Relaxed structures: ScAlN2

Biaxial strain was applied to ScAlN2 in the (110) plane. Positive strain is tensile. Indices refer to the conventional cell of the ordered crystal (P-4m2). The atoms and the rest of the lattice relaxed, so that the only stress is the imposed one.

ScAlN2 (P-4m2), relaxed in AM05 (VASP):
{"group": "P-4m2", "cell": {"a": 3.254, "c": 4.649}, "sites": [["Al", "1c", 0.5, 0.5, 0.5], ["N", "2g", 0, 0.5, 0.2756], ["Sc", "1a", 0, 0, 0]]}

ScAlN2 (P-4m2), -1% biaxial strain in the (110) plane, relaxed in r2SCAN (VASP):
{"group": "C222", "cell": {"a": 4.566, "b": 4.673, "c": 4.615}, "sites": [["Al", "2c", 0, 0.5, 0.5], ["N", "4k", 0.25, 0.25, 0.7217], ["Sc", "2a", 0, 0, 0]]}

ScAlN2 (P-4m2), -1% biaxial strain in the (110) plane, relaxed in PBEsol (Quantum ESPRESSO):
{"group": "C222", "cell": {"a": 4.554, "b": 4.663, "c": 4.598}, "sites": [["Al", "2c", 0, 0.5, 0.5], ["N", "4k", 0.25, 0.25, 0.7247], ["Sc", "2a", 0, 0, 0]]}

ScAlN2 (P-4m2), -1% biaxial strain in the (110) plane, relaxed in AM05 (VASP):
{"group": "C222", "cell": {"a": 4.556, "b": 4.665, "c": 4.603}, "sites": [["Al", "2c", 0, 0.5, 0.5], ["N", "4k", 0.25, 0.25, 0.7241], ["Sc", "2a", 0, 0, 0]]}

ScAlN2 (P-4m2), +1% biaxial strain in the (110) plane, relaxed in r2SCAN (VASP):
{"group": "C222", "cell": {"a": 4.547, "b": 4.658, "c": 4.708}, "sites": [["Al", "2c", 0, 0.5, 0.5], ["N", "4k", 0.25, 0.25, 0.2775], ["Sc", "2a", 0, 0, 0]]}

ScAlN2 (P-4m2), +1% biaxial strain in the (110) plane, relaxed in PBEsol (Quantum ESPRESSO):
{"group": "C222", "cell": {"a": 4.533, "b": 4.646, "c": 4.691}, "sites": [["Al", "2c", 0, 0.5, 0.5], ["N", "4k", 0.25, 0.25, 0.2745], ["Sc", "2a", 0, 0, 0]]}

ScAlN2 (P-4m2), +1% biaxial strain in the (110) plane, relaxed in AM05 (VASP):
{"group": "C222", "cell": {"a": 4.536, "b": 4.648, "c": 4.696}, "sites": [["Al", "2c", 0, 0.5, 0.5], ["N", "4k", 0.25, 0.25, 0.2752], ["Sc", "2a", 0, 0, 0]]}

ScAlN2 (P-4m2), +2% biaxial strain in the (110) plane, relaxed in r2SCAN (VASP):
{"group": "C222", "cell": {"a": 4.479, "b": 4.705, "c": 4.755}, "sites": [["Al", "2c", 0, 0.5, 0.5], ["N", "4k", 0.25, 0.25, 0.2771], ["Sc", "2a", 0, 0, 0]]}

ScAlN2 (P-4m2), +2% biaxial strain in the (110) plane, relaxed in PBEsol (Quantum ESPRESSO):
{"group": "C222", "cell": {"a": 4.46, "b": 4.692, "c": 4.737}, "sites": [["Al", "2c", 0, 0.5, 0.5], ["N", "4k", 0.25, 0.25, 0.2742], ["Sc", "2a", 0, 0, 0]]}

ScAlN2 (P-4m2), +2% biaxial strain in the (110) plane, relaxed in AM05 (VASP):
{"group": "C222", "cell": {"a": 4.464, "b": 4.694, "c": 4.742}, "sites": [["Al", "2c", 0, 0.5, 0.5], ["N", "4k", 0.25, 0.25, 0.2748], ["Sc", "2a", 0, 0, 0]]}

ScAlN2 (P-4m2), +2% biaxial strain in the (110) plane, other dimensions held, relaxed in r2SCAN (VASP):
{"group": "C222", "cell": {"a": 4.612, "b": 4.705, "c": 4.755}, "sites": [["Al", "2c", 0, 0.5, 0.5], ["N", "4k", 0.25, 0.25, 0.2769], ["Sc", "2a", 0, 0, 0]]}

ScAlN2 (P-4m2), +2% biaxial strain in the (110) plane, other dimensions held, relaxed in PBEsol (Quantum ESPRESSO):
{"group": "C222", "cell": {"a": 4.6, "b": 4.692, "c": 4.737}, "sites": [["Al", "2c", 0, 0.5, 0.5], ["N", "4k", 0.25, 0.25, 0.2739], ["Sc", "2a", 0, 0, 0]]}

ScAlN2 (P-4m2), +2% biaxial strain in the (110) plane, other dimensions held, relaxed in AM05 (VASP):
{"group": "C222", "cell": {"a": 4.602, "b": 4.694, "c": 4.742}, "sites": [["Al", "2c", 0, 0.5, 0.5], ["N", "4k", 0.25, 0.25, 0.2745], ["Sc", "2a", 0, 0, 0]]}
